Computed properties of Al8NAs4Sb3 (R3m)

This crystal was derived from In8NAs4Sb3 (R3m; itself made from InAs by substitution) by replacing In by Al.

We optimised the atoms and lattice with plane-wave r2SCAN in VASP, keeping the symmetry. For comparison we relaxed it with PBEsol (VASP) and the machine-learned potential PET-OMat-S.

Computing times, on virtual CPUs of a shared Intel Xeon server
Method | k-points | One run
r2SCAN (VASP) | 9×9×9 | 5.3 min on 16 CPUs
PBEsol (VASP) | 9×9×9 | 3.3 min on 8 CPUs
PET-OMat-S | n/a | under 1 s on 1 CPU
One run is the wall time to compute the 16-atom cell from scratch, at fixed geometry with those k-points, plus any analysis of its bands, orbitals and charges, which differs between methods.

A machine-learned potential finds that this structure, once disturbed, distorts and gains at least 91 meV per atom.

Method | Formation energy (eV/atom) | Volume per atom (Å³)
r2SCAN | −0.355 | 23.63
PBEsol | −0.207 | 23.56
PET-OMat-S | −0.238 | 24.22

It has no band gap in r2SCAN.

At 0 K, PET-OMat-S finds it unstable, with imaginary vibration at the zone centre (down to 116i cm⁻¹).

The crystal is trigonal (R3m). Its primitive cell in POSCAR format:
Al8NAs4Sb3
1.0
4.0541 0 0
-2.027 -3.5109 0
0 2.3406 -26.5616
N As Al Sb
1 4 8 3
Direct
0.3789 0.7577 0.1366
0.2492 0.4984 0.7476
0.875 0.7499 0.6249
0.1206 0.2411 0.3617
0.7463 0.4927 0.239
0.6601 0.3202 0.9803
0.28 0.56 0.84
0.9058 0.8116 0.7174
0.5315 0.0631 0.5946
0.1512 0.3025 0.4537
0.7771 0.5542 0.3312
0.4023 0.8046 0.2068
0.0401 0.0801 0.1202
0.0068 0.0136 0.0204
0.6269 0.2537 0.8806
0.4982 0.9964 0.4947